Relaxed structures: PbSe

Films of PbSe with (110) faces were cut to different thicknesses. Each has the bulk's composition, and bare surfaces. The in-plane lattice was held at the bulk's, and all atoms relaxed.

The (110) surface of PbSe (Fm-3m), 4.4 Å film, relaxed in PBE (GPAW):
4
Lattice="4.3897 0 0 0 6.208 0 0 0 15.1984" pbc="T T F"
Pb 2.195 3.104 6.623
Se 2.195 0 6.756
Se 0 3.104 8.443
Pb 0 0 8.575

The (110) surface of PbSe (Fm-3m), 8.8 Å film, relaxed in PBE (GPAW):
8
Lattice="4.3897 0 0 0 6.208 0 0 0 19.5953" pbc="T T F"
Se 2.195 0 6.573
Pb 2.195 3.104 6.552
Pb 0 0 8.441
Se 0 3.104 8.402
Se 2.195 0 11.194
Pb 2.195 3.104 11.154
Pb 0 0 13.043
Se 0 3.104 13.022

The (110) surface of PbSe (Fm-3m), 13.2 Å film, relaxed in PBE (GPAW):
12
Lattice="4.3897 0 0 0 6.208 0 0 0 23.9921" pbc="T T F"
Se 2.195 0 6.501
Pb 2.195 3.104 6.536
Pb 0 0 8.393
Se 0 3.104 8.403
Se 2.195 0 11.031
Pb 2.195 3.104 11.034
Pb 0 0 12.958
Se 0 3.104 12.961
Se 2.195 0 15.589
Pb 2.195 3.104 15.599
Pb 0 0 17.456
Se 0 3.104 17.491

The (110) surface of PbSe (Fm-3m), 17.6 Å film, relaxed in PBE (GPAW):
16
Lattice="4.3897 0 0 0 6.208 0 0 0 28.3889" pbc="T T F"
Se 2.195 0 6.473
Pb 2.195 3.104 6.535
Pb 0 0 8.376
Se 0 3.104 8.411
Se 2.195 0 10.969
Pb 2.195 3.104 10.993
Pb 0 0 12.934
Se 0 3.104 12.953
Se 2.195 0 15.436
Pb 2.195 3.104 15.455
Pb 0 0 17.396
Se 0 3.104 17.42
Se 2.195 0 19.978
Pb 2.195 3.104 20.013
Pb 0 0 21.854
Se 0 3.104 21.916
